Orthorhombic Sn2ZrGeSi4O16 from first principles

Sn2ZrGeSi4O16 was built from SnGeSi2O8 (Pmmm; itself made from SnO2 by substitution) by replacing 50% of the Ge by Zr in an ordered pattern.

How was it computed?
The geometry is from PBEsol (VASP, 520 eV cutoff) under symmetry constraints. Single-point runs followed with the hybrid PBE0@PBE (GPAW). Values from the machine-learned potential MACE-MPA-0 follow a separate relaxation.

Computing times, on virtual CPUs of a shared server
Method | k-points | One run
PBEsol (VASP) | 5×5×5 | not given
r2SCAN (VASP) | 5×5×5 | not given
PBE0@PBE (GPAW) | 3×3×3 | 8.2 min on 8 CPUs
MACE-MPA-0 | n/a | under 1 s on 1 CPU
One run is the wall time to compute the 24-atom cell from scratch, at fixed geometry with those k-points, plus any analysis of its bands, orbitals and charges, which differs between methods.

A machine-learned potential finds that this structure, once disturbed, distorts and gains at least 69 meV per atom.

Where are the atoms?
data_Sn2ZrGeSi4O16
_symmetry_space_group_name_H-M 'Fmmm'
_symmetry_Int_Tables_number 69
_cell_length_a 5.84
_cell_length_b 12.633
_cell_length_c 12.83
_cell_angle_alpha 90
_cell_angle_beta 90
_cell_angle_gamma 90
loop_
_atom_site_label
_atom_site_fract_x
_atom_site_fract_y
_atom_site_fract_z
O1 0 0 0.1427
O2 0 0 0.347
O3 0.2343 0.1071 0
O4 0 0.2549 0.0953
O5 0.25 0.1626 0.25
Si1 0.25 0.25 0
Si2 0 0.25 0.25
Zr1 0 0 0.5
Ge1 0 0 0
Sn1 0.25 0 0.25

What is known of its stability?
At 0 K, MACE-MPA-0 finds it unstable, with imaginary vibration at the zone centre (down to 195i cm⁻¹).

What does the calculation predict?
Property | Method and value
Band gap (eV) | PBEsol gives 2.40, PBE0@PBE gives 5.05
Formation energy (eV/atom) | PBEsol gives −2.284, MACE-MPA-0 gives −2.283
Volume per atom (Å³) | PBEsol gives 9.86, MACE-MPA-0 gives 10.11
Bulk modulus (GPa) | MACE-MPA-0 gives 214

In PBEsol the gap is direct in this ordered cell; the valence edge is mainly O p; the conduction edge is mainly O s and Si s.